Computed properties of Ca2FePtO6 (R-3)

The starting structure is a calculated one from the Alexandria database (agm002298615).

Method
We optimised the atoms and lattice with plane-wave r2SCAN in VASP, keeping the symmetry. For comparison we relaxed it with PBEsol (Quantum ESPRESSO) and the machine-learned potential SevenNet-0.

Computing times, on virtual CPUs of a shared AMD EPYC server
Method | k-points | One run
r2SCAN (VASP) | 7×7×7 | not given
r2SCAN (GPAW) | 7×7×7 | 10 min on 8 CPUs
PBEsol (Quantum ESPRESSO) | 7×7×7 | not given
mBEEF (VASP) | 7×7×7 | not given
SevenNet-0 | n/a | under 1 s on 1 CPU
PBEsol+DMFT (w2dynamics) | 8×8×8 | not given
One run is the wall time to compute the 10-atom cell from scratch, at fixed geometry with those k-points, plus any analysis of its bands, orbitals and charges, which differs between methods. DMFT's k-points and times are for primitive cells, which can have fewer atoms, and one run covers its bands and all the iterations of its loop.

r2SCAN tends to overstate a metal's moments. r2SCAN often misses the gap of magnetic compounds like this one. The density of states is a broadened average over interpolated bands, and can be 20% or more from the value at the Fermi level itself. The spins were started parallel, and another order may lie lower.

Structure
{"space_group": "R-3 (No. 148, hexagonal axes)", "abc_angstrom": [5.51, 5.51, 12.902], "angles": [90, 90, 120], "sites": [["O", "18f", 0.2446, 0.3252, 0.083], ["Ca", "6c", 0, 0, 0.2485], ["Fe", "3a", 0, 0, 0], ["Pt", "3b", 0, 0, 0.5]]}

Properties
Property | Method and value
Formation energy (eV/atom) | r2SCAN gives −1.973, PBEsol gives −1.826
Spin moment per atom (μB) | r2SCAN gives 0.40, PBEsol gives 0.38
Volume per atom (Å³) | r2SCAN gives 11.31, PBEsol gives 10.98, SevenNet-0 gives 11.86
Density of states at E_F (states/eV per atom) | r2SCAN gives 0.48, PBEsol gives 0.37

It has no band gap in r2SCAN, and the states at the Fermi level are mainly O p and Pt d. The hybrid HSE06 in the program VASP has no result, as it failed a test of convergence. Dynamical mean-field theory (PBEsol+DMFT in w2dynamics; U = 7.2 eV and J = 0.82 eV on Fe d; a static U of 8 eV on O p) describes the paramagnet at 600 K. Such results depend on U and J, and some true Mott insulators stay metals. The paramagnet is a bad metal with frozen moments, and no quasiparticles at the Fermi level. It has unscreened d moments of up to 3.8 μB.

Stability
At 0 K, SevenNet-0 finds a vibration that is very soft or unstable.